Relaxed structures: In2GaAlAs4

In In2GaAlAs4, every As atom was replaced by P or Sb. Each began in the structure of In2GaAlAs4, and the atoms and the lattice relaxed within its symmetry.

In2GaAlAs4 (P-4m2), relaxed in PBE (VASP):
{"group": "P-4m2", "cell": {"a": 4.211, "c": 11.937}, "sites": [["Al", "1a", 0, 0, 0], ["As", "2g", 0, 0.5, 0.1136], ["As", "2g", 0, 0.5, 0.6158], ["Ga", "1d", 0, 0, 0.5], ["In", "2f", 0.5, 0.5, 0.2492]]}

In2GaAlAs4 (P-4m2), relaxed in PBE+D3 (CP2K):
{"group": "P-4m2", "cell": {"a": 4.188, "c": 11.872}, "sites": [["Al", "1a", 0, 0, 0], ["As", "2g", 0, 0.5, 0.1136], ["As", "2g", 0, 0.5, 0.6159], ["Ga", "1d", 0, 0, 0.5], ["In", "2f", 0.5, 0.5, 0.249]]}

In2GaAlP4 (P-4m2), relaxed in PBE (VASP):
{"group": "P-4m2", "cell": {"a": 4.044, "c": 11.486}, "sites": [["Al", "1a", 0, 0, 0], ["Ga", "1d", 0, 0, 0.5], ["In", "2f", 0.5, 0.5, 0.2494], ["P", "2g", 0, 0.5, 0.1131], ["P", "2g", 0, 0.5, 0.6149]]}

In2GaAlSb4 (P-4m2), relaxed in PBE+D3 (CP2K):
{"group": "P-4m2", "cell": {"a": 4.522, "c": 12.808}, "sites": [["Al", "1a", 0, 0, 0], ["Ga", "1d", 0, 0, 0.5], ["In", "2f", 0.5, 0.5, 0.2499], ["Sb", "2g", 0, 0.5, 0.1162], ["Sb", "2g", 0, 0.5, 0.6168]]}

In2GaAlP4 (P-4m2), held on the lattice of In2GaAlAs4, relaxed in PBE (VASP):
{"group": "P-4m2", "cell": {"a": 4.211, "c": 11.937}, "sites": [["Al", "1a", 0, 0, 0], ["Ga", "1d", 0, 0, 0.5], ["In", "2f", 0.5, 0.5, 0.2489], ["P", "2g", 0, 0.5, 0.1133], ["P", "2g", 0, 0.5, 0.6161]]}
